Relaxed structures: Cd6STe5

One point defect at a time was put into Cd6STe5: Cd vacancy (site 4 of 6); F interstitial. The perfect cell has 36 atoms. Its lattice was held, and the atoms relaxed.

Cd6STe5 (P3m1), relaxed in r2SCAN+D4:
{"group": "P3m1", "cell": {"a": 4.537, "c": 22.281}, "sites": [["Cd", "1b", "1/3", "2/3", 0.1798], ["Cd", "1b", "1/3", "2/3", 0.492], ["Cd", "1b", "1/3", "2/3", 0.8358], ["Cd", "1c", "2/3", "1/3", 0.0078], ["Cd", "1c", "2/3", "1/3", 0.3198], ["Cd", "1c", "2/3", "1/3", 0.6639], ["S", "1c", "2/3", "1/3", 0.206], ["Te", "1b", "1/3", "2/3", 0.0527], ["Te", "1b", "1/3", "2/3", 0.3652], ["Te", "1b", "1/3", "2/3", 0.709], ["Te", "1c", "2/3", "1/3", 0.5371], ["Te", "1c", "2/3", "1/3", 0.881]]}

A neutral Cd vacancy (site 4 of 6) in Cd6STe5 (P3m1), 36-atom cell, spin-polarized, relaxed in r2SCAN+D4:
{"group": "P31m", "cell": {"a": 7.858, "c": 22.281}, "sites": [["Cd", "1a", 0, 0, 0.1651], ["Cd", "1a", 0, 0, 0.8181], ["Cd", "2b", "1/3", "2/3", 0.1681], ["Cd", "2b", "1/3", "2/3", 0.5028], ["Cd", "2b", "1/3", "2/3", 0.8168], ["Cd", "3c", 0, 0.6656, 0.9921], ["Cd", "3c", 0, 0.6693, 0.3436], ["Cd", "3c", 0, 0.6819, 0.6769], ["S", "3c", 0, 0.6674, 0.7918], ["Te", "1a", 0, 0, 0.2913], ["Te", "1a", 0, 0, 0.6212], ["Te", "1a", 0, 0, 0.947], ["Te", "2b", "1/3", "2/3", 0.2948], ["Te", "2b", "1/3", "2/3", 0.6328], ["Te", "2b", "1/3", "2/3", 0.9458], ["Te", "3c", 0, 0.6649, 0.1197], ["Te", "3c", 0, 0.6981, 0.4682]]}

A neutral F interstitial in Cd6STe5 (P3m1), 36-atom cell, relaxed in r2SCAN:
{"group": "P31m", "cell": {"a": 7.894, "c": 22.364}, "sites": [["Cd", "3c", 0, 0.3285, 0.9932], ["Cd", "3c", 0, 0.3335, 0.3368], ["Cd", "3c", 0, 0.341, 0.6831], ["Cd", "3c", 0, 0.6668, 0.1652], ["Cd", "3c", 0, 0.668, 0.509], ["Cd", "3c", 0, 0.7148, 0.821], ["F", "1a", 0, 0, 0.8463], ["S", "3c", 0, 0.3614, 0.7937], ["Te", "3c", 0, 0.3333, 0.1209], ["Te", "3c", 0, 0.3343, 0.4632], ["Te", "3c", 0, 0.6625, 0.9499], ["Te", "3c", 0, 0.6668, 0.2922], ["Te", "3c", 0, 0.6724, 0.6343]]}

A neutral F interstitial in Cd6STe5 (P3m1), 36-atom cell, relaxed in PBEsol:
{"group": "P31m", "cell": {"a": 7.811, "c": 22.15}, "sites": [["Cd", "3c", 0, 0.3286, 0.9933], ["Cd", "3c", 0, 0.3335, 0.3368], ["Cd", "3c", 0, 0.3406, 0.6829], ["Cd", "3c", 0, 0.6668, 0.1653], ["Cd", "3c", 0, 0.668, 0.509], ["Cd", "3c", 0, 0.7118, 0.8208], ["F", "1a", 0, 0, 0.8481], ["S", "3c", 0, 0.3607, 0.794], ["Te", "3c", 0, 0.3332, 0.1207], ["Te", "3c", 0, 0.3344, 0.4632], ["Te", "3c", 0, 0.6624, 0.9496], ["Te", "3c", 0, 0.6668, 0.2921], ["Te", "3c", 0, 0.6723, 0.6343]]}

A neutral F interstitial in Cd6STe5 (P3m1), 36-atom cell, relaxed in r2SCAN+D4:
{"group": "P31m", "cell": {"a": 7.858, "c": 22.281}, "sites": [["Cd", "3c", 0, 0.3292, 0.9931], ["Cd", "3c", 0, 0.3336, 0.3371], ["Cd", "3c", 0, 0.342, 0.6837], ["Cd", "3c", 0, 0.6668, 0.1653], ["Cd", "3c", 0, 0.6682, 0.5095], ["Cd", "3c", 0, 0.7109, 0.8204], ["F", "1a", 0, 0, 0.8415], ["S", "3c", 0, 0.3653, 0.7944], ["Te", "3c", 0, 0.3334, 0.1208], ["Te", "3c", 0, 0.3345, 0.4634], ["Te", "3c", 0, 0.6633, 0.9495], ["Te", "3c", 0, 0.6669, 0.2922], ["Te", "3c", 0, 0.6733, 0.6348]]}
